Relaxed structures: V2GaC

Films of V2GaC with (10-10) faces were cut to different thicknesses. Each has the bulk's composition, and bare surfaces. The in-plane lattice was held at the bulk's, and all atoms relaxed.

The (10-10) surface of V2GaC (P63/mmc), 5.0 Å film, relaxed in r2SCAN:
16
Lattice="2.9171 0 0 0 12.7877 0 0 0 17.1862" pbc="T T F"
Ga 0 3.197 5.482
V 0 8.261 7.235
V 0 10.921 7.235
C 1.459 6.917 7.326
C 1.459 12.264 7.326
V 0 0.785 7.773
Ga 1.459 3.197 7.785
V 0 5.608 7.773
V 1.459 7.179 9.413
Ga 0 9.591 9.402
V 1.459 12.002 9.413
C 0 0.523 9.86
C 0 5.87 9.86
V 1.459 1.867 9.951
V 1.459 4.527 9.951
Ga 1.459 9.591 11.704

The (10-10) surface of V2GaC (P63/mmc), 5.0 Å film, relaxed in PBEsol:
16
Lattice="2.9003 0 0 0 12.7278 0 0 0 17.1862" pbc="T T F"
Ga 0 3.182 5.513
V 0 8.216 7.232
V 0 10.875 7.232
C 1.45 6.876 7.33
C 1.45 12.215 7.33
V 0 0.787 7.782
Ga 1.45 3.182 7.81
V 0 5.577 7.782
V 1.45 7.151 9.404
Ga 0 9.546 9.376
V 1.45 11.941 9.404
C 0 0.512 9.857
C 0 5.852 9.857
V 1.45 1.852 9.954
V 1.45 4.512 9.954
Ga 1.45 9.546 11.673

The (10-10) surface of V2GaC (P63/mmc), 7.5 Å film, relaxed in r2SCAN:
24
Lattice="2.9171 0 0 0 12.7877 0 0 0 19.6979" pbc="T T F"
Ga 0 3.197 6.467
V 0 7.84 6.772
V 0 11.342 6.772
C 1.459 6.611 7.207
C 1.459 12.57 7.207
V 0 0.908 8.013
V 0 5.485 8.013
Ga 0 9.591 8.503
Ga 1.459 3.197 8.8
V 1.459 7.515 9.128
V 1.459 11.667 9.128
C 0 0 9.849
C 0 6.394 9.849
V 1.459 1.121 10.569
V 1.459 5.273 10.569
Ga 1.459 9.591 10.898
Ga 0 3.197 11.195
V 0 7.302 11.684
V 0 11.879 11.684
C 1.459 0.217 12.491
C 1.459 6.176 12.491
V 0 1.446 12.926
V 0 4.948 12.926
Ga 0 9.591 13.231

The (10-10) surface of V2GaC (P63/mmc), 7.5 Å film, relaxed in PBEsol:
24
Lattice="2.9003 0 0 0 12.7278 0 0 0 19.6979" pbc="T T F"
Ga 0 3.182 6.49
V 0 7.764 6.768
V 0 11.327 6.768
C 1.45 6.546 7.216
C 1.45 12.546 7.216
V 0 0.921 8.044
V 0 5.443 8.044
Ga 0 9.546 8.469
Ga 1.45 3.182 8.834
V 1.45 7.475 9.114
V 1.45 11.617 9.114
C 0 0 9.849
C 0 6.364 9.849
V 1.45 1.111 10.584
V 1.45 5.253 10.584
Ga 1.45 9.546 10.864
Ga 0 3.182 11.229
V 0 7.285 11.654
V 0 11.806 11.654
C 1.45 0.182 12.482
C 1.45 6.182 12.482
V 0 1.4 12.93
V 0 4.963 12.93
Ga 0 9.546 13.208

The (10-10) surface of V2GaC (P63/mmc), 10.0 Å film, relaxed in r2SCAN:
32
Lattice="2.9171 0 0 0 12.7877 0 0 0 22.2096" pbc="T T F"
Ga 0 3.197 6.54
V 0 7.659 6.708
V 0 11.523 6.708
C 1.459 6.471 7.199
C 1.459 12.711 7.199
V 0 0.994 8.08
V 0 5.4 8.08
Ga 0 9.591 8.266
Ga 1.459 3.197 8.925
V 1.459 7.506 9.048
V 1.459 11.676 9.048
C 0 0.002 9.851
C 0 6.391 9.851
V 1.459 1.097 10.656
V 1.459 5.297 10.656
Ga 1.459 9.591 10.71
Ga 0 3.197 11.5
V 0 7.491 11.553
V 0 11.691 11.553
C 1.459 6.396 12.358
C 1.459 12.785 12.358
V 0 1.112 13.161
V 0 5.282 13.161
Ga 0 9.591 13.285
Ga 1.459 3.197 13.943
V 1.459 7.388 14.129
V 1.459 11.794 14.129
C 0 0.077 15.011
C 0 6.317 15.011
V 1.459 1.265 15.502
V 1.459 5.129 15.502
Ga 1.459 9.591 15.67

The (10-10) surface of V2GaC (P63/mmc), 10.0 Å film, relaxed in PBEsol:
32
Lattice="2.9003 0 0 0 12.7278 0 0 0 22.2096" pbc="T T F"
Ga 0 3.182 6.56
V 0 7.612 6.716
V 0 11.479 6.716
C 1.45 6.427 7.215
C 1.45 12.665 7.215
V 0 0.992 8.105
V 0 5.372 8.105
Ga 0 9.546 8.271
Ga 1.45 3.182 8.947
V 1.45 7.465 9.054
V 1.45 11.627 9.054
C 0 0.003 9.857
C 0 6.361 9.857
V 1.45 1.09 10.664
V 1.45 5.274 10.664
Ga 1.45 9.546 10.709
Ga 0 3.182 11.5
V 0 7.454 11.545
V 0 11.637 11.545
C 1.45 6.367 12.353
C 1.45 12.724 12.353
V 0 1.101 13.156
V 0 5.263 13.156
Ga 0 9.546 13.263
Ga 1.45 3.182 13.938
V 1.45 7.355 14.105
V 1.45 11.736 14.105
C 0 0.063 14.995
C 0 6.301 14.995
V 1.45 1.248 15.494
V 1.45 5.115 15.494
Ga 1.45 9.546 15.65

The (10-10) surface of V2GaC (P63/mmc), 12.6 Å film, relaxed in r2SCAN:
40
Lattice="2.9171 0 0 0 12.7877 0 0 0 24.7213" pbc="T T F"
Ga 0 3.197 6.529
V 0 7.654 6.694
V 0 11.527 6.694
C 1.459 6.471 7.188
C 1.459 12.71 7.188
V 0 0.994 8.07
V 0 5.399 8.07
Ga 0 9.591 8.257
Ga 1.459 3.197 8.918
V 1.459 7.495 9.045
V 1.459 11.686 9.045
C 0 0.025 9.84
C 0 6.369 9.84
V 1.459 1.109 10.668
V 1.459 5.285 10.668
Ga 1.459 9.591 10.685
Ga 0 3.197 11.511
V 0 7.488 11.525
V 0 11.694 11.525
C 1.459 0 12.361
C 1.459 6.394 12.361
V 0 1.094 13.197
V 0 5.3 13.197
Ga 0 9.591 13.21
Ga 1.459 3.197 14.036
V 1.459 7.503 14.054
V 1.459 11.679 14.054
C 0 6.418 14.881
C 0 12.763 14.881
V 1.459 1.102 15.676
V 1.459 5.292 15.676
Ga 1.459 9.591 15.804
Ga 0 3.197 16.465
V 0 7.388 16.651
V 0 11.793 16.651
C 1.459 0.077 17.534
C 1.459 6.316 17.534
V 0 1.261 18.028
V 0 5.133 18.028
Ga 0 9.591 18.192

The (10-10) surface of V2GaC (P63/mmc), 12.6 Å film, relaxed in PBEsol:
40
Lattice="2.9003 0 0 0 12.7278 0 0 0 24.7213" pbc="T T F"
Ga 0 3.182 6.554
V 0 7.604 6.711
V 0 11.488 6.711
C 1.45 6.423 7.212
C 1.45 12.669 7.212
V 0 0.994 8.104
V 0 5.37 8.104
Ga 0 9.546 8.265
Ga 1.45 3.182 8.947
V 1.45 7.455 9.055
V 1.45 11.637 9.055
C 0 0.022 9.854
C 0 6.342 9.854
V 1.45 1.101 10.68
V 1.45 5.263 10.68
Ga 1.45 9.546 10.69
Ga 0 3.182 11.514
V 0 7.452 11.528
V 0 11.64 11.528
C 1.45 0 12.361
C 1.45 6.364 12.361
V 0 1.088 13.193
V 0 5.276 13.193
Ga 0 9.546 13.207
Ga 1.45 3.182 14.031
V 1.45 7.465 14.041
V 1.45 11.627 14.041
C 0 6.386 14.868
C 0 12.706 14.868
V 1.45 1.091 15.666
V 1.45 5.273 15.666
Ga 1.45 9.546 15.775
Ga 0 3.182 16.456
V 0 7.358 16.617
V 0 11.733 16.617
C 1.45 0.059 17.509
C 1.45 6.305 17.509
V 0 1.24 18.01
V 0 5.124 18.01
Ga 0 9.546 18.167
